Relaxed structures: ZnTiN2

Films of ZnTiN2 with (010) faces were cut to different thicknesses. Each has the bulk's composition, and bare surfaces. Indices refer to the conventional cell of the ordered crystal (Pna21). On the hexagonal axes of the simpler crystal in which Ti and Zn aren't told apart, (010) is of the type {11-20}. The in-plane lattice was held at the bulk's, and all atoms relaxed.

ZnTiN2 (Pna21), relaxed in HSE06:
{"group": "Pna2_1", "cell": {"a": 5.658, "b": 6.536, "c": 5.186}, "sites": [["N", "4a", 0.0691, 0.6128, 0.6326], ["N", "4a", 0.0918, 0.1369, 0.6043], ["Ti", "4a", 0.0826, 0.6259, 0.0014], ["Zn", "4a", 0.0867, 0.1237, 0.0016]]}

ZnTiN2 (Pna21), relaxed in r2SCAN+rVV10:
{"group": "Pna2_1", "cell": {"a": 5.641, "b": 6.511, "c": 5.173}, "sites": [["N", "4a", 0.0711, 0.615, 0.6304], ["N", "4a", 0.0892, 0.1345, 0.6068], ["Ti", "4a", 0.0837, 0.6258, 0.0017], ["Zn", "4a", 0.0867, 0.124, 0.0009]]}

The (010) surface of ZnTiN2 (Pna21), 6.5 Å film, relaxed in HSE06:
16
Lattice="5.1846 0 0 0 5.6584 0 0 0 17.9905" pbc="T T F"
Ti 5.167 2.262 6.549
N 4.652 0.578 6.566
N 1.851 2.394 6.615
Zn 2.733 0.655 6.854
N 4.461 3.203 8.048
Ti 2.552 3.285 8.125
Zn 5.173 5.129 8.151
N 2.033 5.128 8.28
N 2.033 2.298 9.71
Zn 5.173 2.3 9.84
N 4.461 0.374 9.942
Ti 2.552 0.456 9.865
Zn 2.733 3.484 11.137
N 4.652 3.407 11.425
Ti 5.167 5.091 11.441
N 1.851 5.223 11.375

The (010) surface of ZnTiN2 (Pna21), 6.5 Å film, relaxed in PBEsol:
16
Lattice="5.1618 0 0 0 5.6311 0 0 0 17.9905" pbc="T T F"
Ti 5.132 2.26 6.546
N 4.636 0.553 6.597
N 1.845 2.375 6.608
Zn 2.739 0.671 6.89
N 4.452 3.184 8.071
Ti 2.534 3.274 8.128
Zn 5.15 5.091 8.165
N 2.008 5.117 8.271
N 2.008 2.301 9.719
Zn 5.15 2.276 9.826
N 4.452 0.368 9.919
Ti 2.534 0.458 9.863
Zn 2.739 3.487 11.1
N 4.636 3.369 11.393
Ti 5.132 5.075 11.445
N 1.845 5.191 11.382

The (010) surface of ZnTiN2 (Pna21), 6.5 Å film, relaxed in r2SCAN:
16
Lattice="5.1886 0 0 0 5.6531 0 0 0 17.9905" pbc="T T F"
Ti 5.165 2.264 6.541
N 4.651 0.562 6.581
N 1.855 2.38 6.608
Zn 2.744 0.66 6.868
N 4.474 3.203 8.061
Ti 2.553 3.287 8.124
Zn 5.179 5.121 8.156
N 2.022 5.134 8.272
N 2.022 2.308 9.719
Zn 5.179 2.295 9.835
N 4.474 0.377 9.93
Ti 2.553 0.461 9.867
Zn 2.744 3.486 11.123
N 4.651 3.389 11.41
Ti 5.165 5.09 11.449
N 1.855 5.207 11.383

The (010) surface of ZnTiN2 (Pna21), 6.5 Å film, relaxed in r2SCAN+rVV10:
16
Lattice="5.1734 0 0 0 5.6411 0 0 0 17.9905" pbc="T T F"
Ti 5.147 2.261 6.538
N 4.64 0.557 6.582
N 1.853 2.379 6.603
Zn 2.734 0.657 6.869
N 4.465 3.194 8.064
Ti 2.544 3.281 8.123
Zn 5.161 5.111 8.161
N 2.015 5.125 8.274
N 2.015 2.304 9.716
Zn 5.161 2.291 9.829
N 4.465 0.373 9.927
Ti 2.544 0.46 9.867
Zn 2.734 3.477 11.121
N 4.64 3.377 11.409
N 1.853 5.2 11.388
Ti 5.147 5.081 11.453

The (010) surface of ZnTiN2 (Pna21), 9.7 Å film, relaxed in HSE06:
24
Lattice="5.1846 0 0 0 5.6584 0 0 0 21.2385" pbc="T T F"
N 4.66 0.622 6.526
Ti 5.181 2.307 6.54
N 1.858 2.432 6.633
Zn 2.744 0.691 6.831
N 4.471 3.237 8.051
Zn 0.001 5.167 8.103
Ti 2.557 3.313 8.157
N 2.038 5.16 8.252
N 2.04 2.321 9.726
Ti 2.565 0.478 9.826
Zn 5.155 2.341 9.793
N 4.477 0.391 9.872
Zn 2.563 3.318 11.445
Ti 5.157 5.181 11.412
N 1.885 5.267 11.367
N 4.632 3.338 11.513
N 4.63 0.499 12.987
Zn 2.593 0.491 13.135
Ti 5.15 2.345 13.082
N 1.879 2.422 13.188
Zn 0.151 4.967 14.408
N 4.45 3.227 14.605
Ti 2.588 3.352 14.698
N 2.068 5.036 14.713

The (010) surface of ZnTiN2 (Pna21), 9.7 Å film, relaxed in PBEsol:
24
Lattice="5.1618 0 0 0 5.6311 0 0 0 21.2385" pbc="T T F"
Ti 5.147 2.319 6.546
N 4.645 0.612 6.564
N 1.853 2.425 6.64
Zn 2.753 0.719 6.879
N 4.463 3.231 8.083
Zn 0.003 5.141 8.12
Ti 2.541 3.31 8.174
N 2.015 5.158 8.252
N 2.013 2.331 9.75
Ti 2.547 0.487 9.836
Zn 5.134 2.324 9.792
N 4.465 0.399 9.857
Zn 2.553 3.307 11.446
Ti 5.128 5.144 11.403
N 1.884 5.232 11.382
N 4.594 3.3 11.489
N 4.596 0.474 12.987
Zn 2.584 0.49 13.118
Ti 5.122 2.321 13.064
N 1.882 2.4 13.155
Zn 0.172 4.912 14.36
N 4.434 3.206 14.598
Ti 2.566 3.312 14.692
N 2.064 5.02 14.675

The (010) surface of ZnTiN2 (Pna21), 9.7 Å film, relaxed in r2SCAN:
24
Lattice="5.1886 0 0 0 5.6531 0 0 0 21.2385" pbc="T T F"
N 4.659 0.61 6.541
Ti 5.179 2.313 6.535
N 1.862 2.42 6.631
Zn 2.756 0.698 6.848
N 4.485 3.241 8.066
Zn 0.003 5.162 8.108
Ti 2.559 3.316 8.161
N 2.027 5.167 8.247
N 2.029 2.333 9.742
Ti 2.566 0.484 9.831
Zn 5.163 2.338 9.791
N 4.489 0.4 9.859
Zn 2.569 3.315 11.448
Ti 5.16 5.169 11.407
N 1.895 5.253 11.38
N 4.623 3.32 11.497
N 4.621 0.486 12.992
Zn 2.597 0.491 13.131
Ti 5.153 2.337 13.077
N 1.89 2.412 13.173
Zn 0.161 4.955 14.39
N 4.456 3.233 14.607
Ti 2.585 3.341 14.704
N 2.064 5.043 14.698

The (010) surface of ZnTiN2 (Pna21), 9.7 Å film, relaxed in r2SCAN+rVV10:
24
Lattice="5.1734 0 0 0 5.6411 0 0 0 21.2385" pbc="T T F"
N 4.648 0.607 6.544
Ti 5.161 2.312 6.534
N 1.86 2.421 6.63
Zn 2.746 0.697 6.852
N 4.475 3.234 8.072
Zn 0.001 5.153 8.114
Ti 2.55 3.311 8.165
N 2.02 5.16 8.25
N 2.022 2.331 9.744
Ti 2.557 0.485 9.833
Zn 5.147 2.334 9.792
N 4.478 0.401 9.858
Zn 2.561 3.307 11.447
N 1.891 5.241 11.381
Ti 5.144 5.156 11.406
N 4.608 3.31 11.494
N 4.607 0.481 12.988
Zn 2.588 0.488 13.124
Ti 5.137 2.33 13.074
N 1.888 2.408 13.167
Zn 0.159 4.944 14.386
N 4.447 3.22 14.608
Ti 2.574 3.329 14.704
N 2.062 5.034 14.694

The (010) surface of ZnTiN2 (Pna21), 13.0 Å film, relaxed in HSE06:
32
Lattice="5.1846 0 0 0 5.6584 0 0 0 24.4865" pbc="T T F"
N 4.666 0.601 6.525
Ti 0.001 2.285 6.529
N 1.864 2.412 6.614
Zn 2.747 0.671 6.821
N 4.477 3.218 8.038
Ti 2.563 3.293 8.138
Zn 0.004 5.149 8.108
N 2.044 5.14 8.244
N 2.043 2.297 9.701
Ti 2.573 0.457 9.816
Zn 5.158 2.322 9.779
N 4.483 0.372 9.879
Zn 2.572 3.303 11.404
N 1.889 5.249 11.362
Ti 5.158 5.171 11.437
N 4.631 3.326 11.493
N 4.631 0.497 12.994
Ti 5.158 2.342 13.049
Zn 2.572 0.473 13.083
N 1.889 2.42 13.125
N 4.483 3.201 14.607
Ti 2.573 3.286 14.67
Zn 5.158 5.151 14.707
N 2.043 5.126 14.785
N 2.044 2.31 16.242
Ti 2.563 0.464 16.348
N 4.477 0.389 16.449
Zn 0.004 2.32 16.379
Zn 2.747 3.501 17.666
N 1.864 5.242 17.872
N 4.666 3.43 17.962
Ti 0.001 5.114 17.957

The (010) surface of ZnTiN2 (Pna21), 13.0 Å film, relaxed in PBEsol:
32
Lattice="5.1618 0 0 0 5.6311 0 0 0 24.4865" pbc="T T F"
Ti 5.152 2.29 6.546
N 4.651 0.584 6.574
N 1.86 2.399 6.631
Zn 2.755 0.692 6.878
N 4.47 3.207 8.08
Zn 0.007 5.118 8.137
Ti 2.548 3.284 8.165
N 2.022 5.131 8.253
N 2.017 2.3 9.734
Ti 2.557 0.458 9.836
Zn 5.138 2.3 9.789
N 4.473 0.374 9.877
Zn 2.564 3.286 11.41
Ti 5.13 5.132 11.442
N 1.889 5.207 11.386
N 4.595 3.286 11.478
N 4.595 0.471 13.008
Ti 5.13 2.317 13.045
Zn 2.564 0.471 13.076
N 1.889 2.392 13.1
N 4.473 3.19 14.609
Ti 2.557 3.274 14.651
Zn 5.138 5.116 14.697
N 2.017 5.115 14.753
N 2.022 2.315 16.233
Ti 2.548 0.468 16.322
Zn 0.007 2.302 16.349
N 4.47 0.391 16.406
Zn 2.755 3.507 17.608
N 4.651 3.399 17.912
Ti 5.152 5.106 17.941
N 1.86 5.214 17.855

The (010) surface of ZnTiN2 (Pna21), 13.0 Å film, relaxed in r2SCAN:
32
Lattice="5.1886 0 0 0 5.6531 0 0 0 24.4865" pbc="T T F"
N 4.664 0.587 6.543
Ti 5.184 2.289 6.526
N 1.868 2.4 6.615
Zn 2.759 0.677 6.841
N 4.49 3.221 8.055
Ti 2.565 3.295 8.145
Zn 0.006 5.143 8.116
N 2.033 5.146 8.241
N 2.032 2.307 9.719
Ti 2.574 0.461 9.824
Zn 5.166 2.318 9.78
N 4.495 0.38 9.871
Zn 2.578 3.299 11.407
N 1.899 5.233 11.377
Ti 5.161 5.159 11.438
N 4.622 3.309 11.48
N 4.622 0.482 13.006
Ti 5.161 2.333 13.049
Zn 2.578 0.472 13.08
N 1.899 2.406 13.109
N 4.495 3.206 14.616
Ti 2.574 3.288 14.663
Zn 5.166 5.145 14.707
N 2.032 5.134 14.768
N 2.033 2.319 16.245
Ti 2.565 0.469 16.342
N 4.49 0.394 16.431
Zn 0.006 2.317 16.371
Zn 2.759 3.504 17.645
N 4.664 3.414 17.943
N 1.868 5.226 17.872
Ti 5.184 5.116 17.96

The (010) surface of ZnTiN2 (Pna21), 13.0 Å film, relaxed in r2SCAN+rVV10:
32
Lattice="5.1734 0 0 0 5.6411 0 0 0 24.4865" pbc="T T F"
Ti 5.166 2.288 6.53
N 4.654 0.583 6.551
N 1.867 2.4 6.616
Zn 2.749 0.675 6.848
N 4.481 3.213 8.065
Zn 0.004 5.133 8.127
Ti 2.557 3.289 8.151
N 2.026 5.137 8.248
N 2.024 2.304 9.724
Ti 2.566 0.461 9.83
Zn 5.151 2.313 9.783
N 4.485 0.379 9.874
Zn 2.57 3.291 11.407
Ti 5.145 5.146 11.44
N 1.895 5.22 11.382
N 4.607 3.298 11.479
N 4.607 0.478 13.008
Ti 5.145 2.325 13.047
Zn 2.57 0.47 13.079
N 1.895 2.399 13.105
N 4.485 3.2 14.613
Ti 2.566 3.281 14.657
Zn 5.151 5.133 14.703
N 2.024 5.125 14.763
N 2.026 2.317 16.238
Ti 2.557 0.468 16.335
N 4.481 0.392 16.422
Zn 0.004 2.313 16.36
Zn 2.749 3.495 17.638
N 4.654 3.403 17.936
N 1.867 5.22 17.87
Ti 5.166 5.108 17.957

The (010) surface of ZnTiN2 (Pna21), 16.2 Å film, relaxed in HSE06:
40
Lattice="5.1846 0 0 0 5.6584 0 0 0 27.7345" pbc="T T F"
N 4.669 0.622 6.512
Ti 0.004 2.306 6.519
N 1.866 2.433 6.607
Zn 2.751 0.692 6.81
N 4.48 3.239 8.028
Ti 2.566 3.314 8.131
Zn 0.007 5.169 8.094
N 2.047 5.16 8.233
N 2.046 2.319 9.696
Ti 2.577 0.478 9.805
Zn 5.161 2.342 9.77
N 4.486 0.392 9.864
N 1.893 5.268 11.349
Zn 2.574 3.32 11.406
Ti 5.162 5.191 11.42
N 4.634 3.346 11.485
N 4.631 0.521 12.971
Ti 5.164 2.363 13.04
Zn 2.573 0.493 13.068
N 1.893 2.44 13.131
N 4.485 3.219 14.604
Ti 2.572 3.296 14.694
Zn 5.165 5.165 14.666
N 2.039 5.138 14.764
N 2.042 2.313 16.249
Ti 2.57 0.468 16.314
Zn 5.166 2.338 16.329
N 4.485 0.39 16.386
Ti 5.169 5.18 17.93
N 1.894 5.266 17.87
Zn 2.569 3.316 17.965
N 4.639 3.34 18.039
N 4.639 0.498 19.502
Zn 2.6 0.489 19.641
Ti 5.158 2.345 19.604
N 1.887 2.42 19.706
Zn 0.158 4.967 20.925
N 4.459 3.226 21.128
Ti 2.596 3.352 21.215
N 2.077 5.036 21.223

The (010) surface of ZnTiN2 (Pna21), 16.2 Å film, relaxed in PBEsol:
40
Lattice="5.1618 0 0 0 5.6311 0 0 0 27.7345" pbc="T T F"
Ti 5.156 2.318 6.546
N 4.655 0.61 6.57
N 1.863 2.426 6.634
Zn 2.76 0.719 6.878
N 4.473 3.232 8.081
Zn 0.011 5.144 8.133
Ti 2.552 3.31 8.168
N 2.025 5.157 8.252
N 2.021 2.328 9.739
Ti 2.56 0.486 9.834
Zn 5.141 2.326 9.79
N 4.477 0.401 9.871
Zn 2.565 3.31 11.424
N 1.893 5.232 11.383
Ti 5.135 5.158 11.434
N 4.599 3.312 11.48
N 4.595 0.502 12.993
Ti 5.137 2.345 13.045
Zn 2.565 0.496 13.073
N 1.893 2.418 13.119
N 4.474 3.213 14.615
Ti 2.556 3.286 14.689
N 2.014 5.13 14.741
Zn 5.145 5.135 14.662
Ti 2.554 0.473 16.3
N 2.018 2.319 16.254
Zn 5.146 2.322 16.311
N 4.474 0.399 16.351
Zn 2.56 3.305 17.945
Ti 5.141 5.146 17.9
N 1.896 5.231 17.863
N 4.602 3.304 17.996
N 4.606 0.474 19.482
Zn 2.592 0.488 19.602
Ti 5.132 2.321 19.567
N 1.892 2.399 19.654
Zn 0.18 4.912 20.857
N 4.444 3.206 21.101
Ti 2.575 3.313 21.189
N 2.074 5.021 21.164

The (010) surface of ZnTiN2 (Pna21), 16.2 Å film, relaxed in r2SCAN:
40
Lattice="5.1886 0 0 0 5.6531 0 0 0 27.7345" pbc="T T F"
N 4.668 0.612 6.533
Ti 5.187 2.314 6.519
N 1.871 2.423 6.61
Zn 2.763 0.701 6.833
N 4.493 3.244 8.049
Ti 2.568 3.319 8.141
Zn 0.01 5.167 8.104
N 2.036 5.17 8.233
N 2.035 2.332 9.716
Ti 2.578 0.485 9.815
Zn 5.169 2.341 9.773
N 4.499 0.403 9.858
Zn 2.58 3.319 11.412
Ti 5.165 5.181 11.423
N 1.902 5.254 11.367
N 4.625 3.331 11.475
N 4.622 0.508 12.985
Ti 5.167 2.356 13.042
Zn 2.579 0.493 13.069
N 1.902 2.428 13.12
N 4.497 3.225 14.614
Ti 2.573 3.297 14.692
N 2.028 5.145 14.75
Zn 5.173 5.16 14.665
Ti 2.571 0.472 16.312
N 2.031 2.322 16.259
Zn 5.174 2.334 16.322
N 4.497 0.399 16.368
Ti 5.172 5.168 17.919
N 1.904 5.25 17.876
Zn 2.575 3.312 17.961
N 4.63 3.321 18.018
N 4.63 0.483 19.502
Zn 2.604 0.487 19.63
Ti 5.162 2.335 19.594
N 1.899 2.409 19.686
Zn 0.168 4.952 20.901
N 4.466 3.23 21.124
Ti 2.593 3.339 21.215
N 2.073 5.042 21.202

The (010) surface of ZnTiN2 (Pna21), 16.2 Å film, relaxed in r2SCAN+rVV10:
40
Lattice="5.1734 0 0 0 5.6411 0 0 0 27.7345" pbc="T T F"
N 4.657 0.606 6.544
Ti 5.169 2.311 6.526
N 1.869 2.423 6.616
Zn 2.753 0.698 6.844
N 4.483 3.236 8.061
Zn 0.008 5.156 8.119
Ti 2.56 3.312 8.15
N 2.029 5.16 8.243
N 2.028 2.328 9.726
Ti 2.569 0.484 9.824
Zn 5.154 2.336 9.78
N 4.488 0.402 9.864
Zn 2.571 3.311 11.417
N 1.899 5.241 11.375
Ti 5.149 5.168 11.428
N 4.611 3.32 11.478
N 4.607 0.505 12.989
Ti 5.151 2.35 13.044
Zn 2.571 0.492 13.071
N 1.899 2.421 13.119
N 4.485 3.22 14.615
Ti 2.564 3.292 14.691
N 2.02 5.136 14.746
Zn 5.157 5.149 14.664
Ti 2.562 0.473 16.306
N 2.024 2.321 16.257
Zn 5.158 2.33 16.317
N 4.485 0.4 16.36
N 1.901 5.239 17.87
Ti 5.156 5.157 17.91
Zn 2.567 3.305 17.954
N 4.615 3.313 18.009
N 4.616 0.481 19.491
Zn 2.595 0.485 19.616
Ti 5.146 2.329 19.584
N 1.897 2.406 19.673
Zn 0.166 4.943 20.891
N 4.456 3.219 21.119
Ti 2.583 3.33 21.209
N 2.071 5.035 21.191
